Relaxed structures: Ca3IrAl3Si2

The outermost plane of Ca on both faces of a (10-10) film of Ca3IrAl3Si2 was replaced by Mg, Sr or Ba. The film has 18 atoms in its cell. They relaxed, at the in-plane lattice that an earlier step gave it.

A (10-10) film of Ca3IrAl3Si2, about 12 Å thick (on the ordered crystal's own axes), relaxed in PBEsol:
18
Lattice="6.8434 0 0 0 4.3027 0 0 0 23.9396" pbc="T T F"
Ca 4.904 0 6.446
Si 0.002 2.151 7.014
Al 2.501 2.151 7.784
Ir 3.446 0 8.938
Al 5.045 2.151 8.92
Ca 0.535 0 8.973
Al 2.656 2.151 10.442
Si 0.002 2.151 10.99
Ca 4.861 0 11.479
Ca 1.439 0 12.46
Si 3.423 2.151 12.95
Al 6.078 2.151 13.498
Ir 0.024 0 15.002
Ca 3.957 0 14.966
Al 1.624 2.151 15.019
Al 5.922 2.151 16.156
Si 3.424 2.151 16.926
Ca 1.482 0 17.494

A (10-10) film of Ca3IrAl3Si2, about 12 Å thick (on the ordered crystal's own axes), with Mg for the outermost Ca, relaxed in PBEsol:
18
Lattice="6.8434 0 0 0 4.3027 0 0 0 24.065" pbc="T T F"
Mg 5.053 0 6.875
Si 6.746 2.151 7.093
Al 2.534 2.151 7.78
Ir 3.413 0 8.943
Ca 0.55 0 9.033
Al 5.046 2.151 9.035
Al 2.642 2.151 10.485
Si 6.819 2.151 11.055
Ca 4.835 0 11.547
Ca 1.414 0 12.518
Si 3.397 2.151 13.01
Al 6.063 2.151 13.58
Ca 3.971 0 15.032
Al 1.625 2.151 15.03
Ir 6.835 0 15.122
Al 5.956 2.151 16.285
Si 3.324 2.151 16.972
Mg 1.632 0 17.19

A (10-10) film of Ca3IrAl3Si2, about 12 Å thick (on the ordered crystal's own axes), with Sr for the outermost Ca, relaxed in PBEsol:
18
Lattice="6.8434 0 0 0 4.3027 0 0 0 24.065" pbc="T T F"
Sr 4.83 0 6.305
Si 0.062 2.151 7.051
Al 2.498 2.151 7.879
Ca 0.526 0 9.036
Ir 3.46 0 9.029
Al 5.046 2.151 8.969
Al 2.657 2.151 10.516
Si 0.007 2.151 11.048
Ca 4.866 0 11.544
Ca 1.445 0 12.521
Si 3.428 2.151 13.017
Al 6.078 2.151 13.549
Ir 0.038 0 15.036
Ca 3.948 0 15.029
Al 1.625 2.151 15.096
Al 5.92 2.151 16.186
Si 3.484 2.151 17.014
Sr 1.408 0 17.761

A (10-10) film of Ca3IrAl3Si2, about 12 Å thick (on the ordered crystal's own axes), with Ba for the outermost Ca, relaxed in PBEsol:
18
Lattice="6.8434 0 0 0 4.3027 0 0 0 24.065" pbc="T T F"
Ba 4.767 0 6.132
Si 0.108 2.151 7.02
Al 2.495 2.151 7.926
Al 5.05 2.151 8.95
Ca 0.513 0 9.032
Ir 3.481 0 9.044
Al 2.657 2.151 10.532
Si 0.013 2.151 11.043
Ca 4.869 0 11.543
Ca 1.447 0 12.522
Si 3.435 2.151 13.022
Al 6.078 2.151 13.533
Ir 0.059 0 15.021
Ca 3.934 0 15.033
Al 1.628 2.151 15.115
Al 5.917 2.151 16.139
Si 3.53 2.151 17.045
Ba 1.346 0 17.933
